Relaxed structures: Y6RuIn2

One point defect at a time was put into Y6RuIn2: In-on-Y antisite (13-fold site); In-on-Ru antisite. The perfect cell has 54 atoms. Its lattice was held, and the atoms relaxed.

Y6RuIn2 (P-62m), relaxed in r2SCAN:
{"group": "P-62m", "cell": {"a": 8.544, "c": 3.963}, "sites": [["In", "2c", "1/3", "2/3", 0], ["Ru", "1b", 0, 0, 0.5], ["Y", "3f", 0, 0.2399, 0], ["Y", "3g", 0, 0.6055, 0.5]]}

Y6RuIn2 (started in P-62m), relaxed in PBEsol:
{"group": "P31m", "cell": {"a": 8.477, "c": 3.835}, "sites": [["In", "2b", "1/3", "2/3", 0.4999], ["Ru", "1a", 0, 0, 0], ["Y", "3c", 0, 0.3924, 0.0001], ["Y", "3c", 0, 0.7584, 0.4999]]}

A neutral In-on-Y antisite (13-fold site) in Y6RuIn2 (P-62m), 54-atom cell, relaxed in r2SCAN:
54
Lattice="8.5438 0 7.9263 -4.2719 7.3992 7.9263 -4.2719 -7.3992 7.9263" pbc="T T T"
Y 3.398 0 3.809
Ru 0.344 0 3.943
Y -1.496 -3.115 4.071
Y -1.496 3.115 4.071
Y -2.094 0 5.678
Y -3.266 -5.657 6.069
Y 1.098 -1.71 6.052
Y 1.098 1.71 6.052
Y -3.266 5.657 6.069
Y -1.86 -2.701 7.848
Y -1.86 2.701 7.848
Ru -0.475 0 7.861
Ru 8.037 0 7.955
Y 3.707 0 8.087
In 0.003 -4.875 9.611
In 0.003 4.875 9.611
Y -3.21 -5.632 9.778
Y 0.948 -1.702 9.797
Y 0.948 1.702 9.797
Y -3.21 5.632 9.778
In -4.297 -2.463 9.88
In -4.297 2.463 9.88
Y -2.218 0 10.033
Y 6.555 0 10.139
In 4.329 -2.471 10.218
In 4.329 2.471 10.218
Y 2.454 -4.564 11.788
Y 3.169 0 11.834
Y 2.454 4.564 11.788
Y -1.748 -3.003 11.894
Ru -0.089 0 11.87
Y -1.748 3.003 11.894
Y -5.149 0 12.112
In 4.248 -2.527 13.569
In 4.248 2.527 13.569
In -0.021 -4.982 13.849
Y 1.017 -1.82 13.797
Y 1.017 1.82 13.797
In -0.021 4.982 13.849
Y -2.003 0 13.967
In -4.215 -2.505 14.215
In -4.215 2.505 14.215
Y 3.438 0 15.722
In -5.198 0 15.842
Ru 0.177 0 15.836
Y 2.492 -4.508 15.872
Y -1.452 -3.038 15.934
Y -1.452 3.038 15.934
Y 2.492 4.508 15.872
Y -1.978 0 17.701
Y 1.104 -1.753 17.92
Y 1.104 1.753 17.92
Ru 0.232 0 19.887
Y -2.113 0 21.648

A neutral In-on-Y antisite (13-fold site) in Y6RuIn2 (P-62m), 54-atom cell, relaxed in PBEsol:
54
Lattice="8.4769 0 7.6707 -4.2384 7.3412 7.6707 -4.2384 -7.3412 7.6707" pbc="T T T"
Y 3.312 0 3.704
Ru 0.239 0 3.786
Y -1.576 -3.025 3.899
Y -1.576 3.025 3.899
Y -1.996 0 5.636
Y 1.079 -1.743 5.779
Y 1.079 1.743 5.779
Y -1.685 -2.727 7.643
Y -1.685 2.727 7.643
Ru -0.083 0 7.673
Y 3.441 0 7.738
Ru 8.061 0 7.684
Y -3.191 -5.573 9.473
In 0.015 -4.839 9.463
In -4.263 -2.467 9.484
In -4.263 2.467 9.484
In 0.015 4.839 9.463
Y -3.191 5.573 9.473
Y 1.011 -1.724 9.61
Y -2.164 0 9.601
Y 1.011 1.724 9.61
In 4.263 -2.445 9.77
Y 6.425 0 9.758
In 4.263 2.445 9.77
Y 2.564 -4.521 11.468
Y -1.748 -2.886 11.493
Ru -0.194 0 11.512
Y 3.321 0 11.534
Y -1.748 2.886 11.493
Y 2.564 4.521 11.468
Y -5.128 0 11.61
In -0.02 -4.902 13.334
In 4.236 -2.499 13.334
In 4.236 2.499 13.334
In -0.02 4.902 13.334
Y 1.004 -1.785 13.357
Y 1.004 1.785 13.357
Y -7.442 -1.727 13.534
Y -2.083 0 13.515
Y -7.442 1.727 13.534
In -4.219 -2.46 13.656
In -4.219 2.46 13.656
Y 3.324 0 15.248
Y 2.485 -4.508 15.33
Ru 0.072 0 15.318
Y 2.485 4.508 15.33
Y -1.534 -2.977 15.383
In -5.129 0 15.38
Y -1.534 2.977 15.383
Y -2.008 0 17.187
Y 1.072 -1.754 17.284
Y 1.072 1.754 17.284
Ru 0.135 0 19.215
Y -2.124 0 20.972

A neutral In-on-Ru antisite in Y6RuIn2 (P-62m), 54-atom cell, relaxed in r2SCAN:
{"group": "R3m", "cell": {"a": 14.798, "c": 23.779}, "sites": [["In", "3a", 0, 0, 0.0004], ["In", "18c", 0.0002, 0.3335, 0.4166], ["In", "18c", 0.0004, 0.3336, 0.5835], ["Ru", "3a", 0, 0, 0.1679], ["Ru", "3a", 0, 0, 0.3333], ["Ru", "3a", 0, 0, 0.4997], ["Ru", "3a", 0, 0, 0.6664], ["Ru", "3a", 0, 0, 0.8319], ["Y", "9b", 0.0666, 0.5333, 0.8346], ["Y", "9b", 0.0667, 0.5334, 0.6666], ["Y", "9b", 0.0693, 0.5346, 0.5001], ["Y", "9b", 0.0697, 0.5349, 0.3333], ["Y", "9b", 0.07, 0.535, 0.9999], ["Y", "9b", 0.0729, 0.5364, 0.1655], ["Y", "9b", 0.1589, 0.0794, 0.4161], ["Y", "9b", 0.159, 0.0795, 0.2505], ["Y", "9b", 0.159, 0.0795, 0.5835], ["Y", "9b", 0.1599, 0.08, 0.7494], ["Y", "9b", 0.1679, 0.0839, 0.0911], ["Y", "9b", 0.1679, 0.084, 0.9094]]}

A neutral In-on-Ru antisite in Y6RuIn2 (P-62m), 54-atom cell, relaxed in PBEsol:
{"group": "R3m", "cell": {"a": 14.682, "c": 23.012}, "sites": [["In", "3a", 0, 0, 0.0005], ["In", "18c", 0.0001, 0.3332, 0.5833], ["In", "18c", 0.0008, 0.3336, 0.4168], ["Ru", "3a", 0, 0, 0.168], ["Ru", "3a", 0, 0, 0.3334], ["Ru", "3a", 0, 0, 0.4999], ["Ru", "3a", 0, 0, 0.6662], ["Ru", "3a", 0, 0, 0.8318], ["Y", "9b", 0.0682, 0.5341, 0.6668], ["Y", "9b", 0.0689, 0.5345, 0.834], ["Y", "9b", 0.0708, 0.5354, 0.5003], ["Y", "9b", 0.071, 0.5355, 0.3331], ["Y", "9b", 0.0719, 0.5359, 0], ["Y", "9b", 0.0741, 0.5371, 0.1657], ["Y", "9b", 0.1602, 0.0801, 0.4163], ["Y", "9b", 0.1605, 0.0803, 0.2506], ["Y", "9b", 0.1607, 0.0803, 0.5833], ["Y", "9b", 0.1612, 0.0806, 0.7493], ["Y", "9b", 0.1695, 0.0847, 0.9094], ["Y", "9b", 0.1698, 0.0849, 0.091]]}
